Cs2Li4BrCl5 (I-42m)

This crystal was derived from CsLi2Br3 (P-4m2) by replacing 83.3% of the Br by Cl in an ordered pattern.

HSE06: hybrid DFT, gave the structure
r2SCAN: meta-GGA DFT, relaxed for itself
HISS+SOC: hybrid DFT, relaxed for itself
PET-OMAD-S: machine-learned potential, relaxed for itself

Computing times, on virtual CPUs of a shared AMD EPYC server
Method | k-points | One run
HSE06 | 4×4×4 | 70 s on 2 CPUs
r2SCAN | 4×4×4 | 41 s on 1 CPU
HISS+SOC | 3×3×3 | 2 min on 4 CPUs
PET-OMAD-S | n/a | under 1 s on 1 CPU
One run is the wall time to compute the 12-atom cell from scratch, at fixed geometry with those k-points, plus any analysis of its bands, orbitals and charges, which differs between methods. Semilocal runs correct the energies, forces and stresses of HISS+SOC for a coarse k-mesh, and a single run's time leaves them out.

The formation energy's elemental references include the Br2 molecule. HISS is a doubly range-separated hybrid on PBE, with exact exchange only at middle range.

The crystal is tetragonal, I-42m (No. 121), with a = 5.751 Å, c = 19.179 Å. Its sites are Li 8i (0.240, 0.240, 0.4288); Br 2a (0, 0, 0); Cl 2b (0, 0, 1/2), 8h (0, 1/2, 0.1422); Cs 4e (0, 0, 0.2470).

Property | Method and value
Band gap (eV) | HSE06 gives 6.63, r2SCAN gives 6.11, HISS+SOC gives 7.23
Formation energy (eV/atom) | HSE06 gives −1.938, r2SCAN gives −2.073, PET-OMAD-S gives −1.856
Volume per atom (Å³) | HSE06 gives 26.43, r2SCAN gives 26.11, HISS+SOC gives 25.90, PET-OMAD-S gives 25.23
Bulk modulus (GPa) | HISS+SOC gives 22, PET-OMAD-S gives 22
Harmonic-mean electron mass (m_e) | r2SCAN gives 0.707, HISS+SOC gives 0.420
Shear modulus (GPa) | HISS+SOC gives 11, PET-OMAD-S gives 10
Debye temperature from elasticity (K) | HISS+SOC gives 217, PET-OMAD-S gives 206

In HSE06 the gap is nearly direct in this ordered cell.

At 0 K, HSE06 finds no imaginary vibration at the zone centre. Its HSE06 energy of mixing from CsLi2Br3 and CsLi2Cl3 in the P-4m2 structure is +8 meV/atom.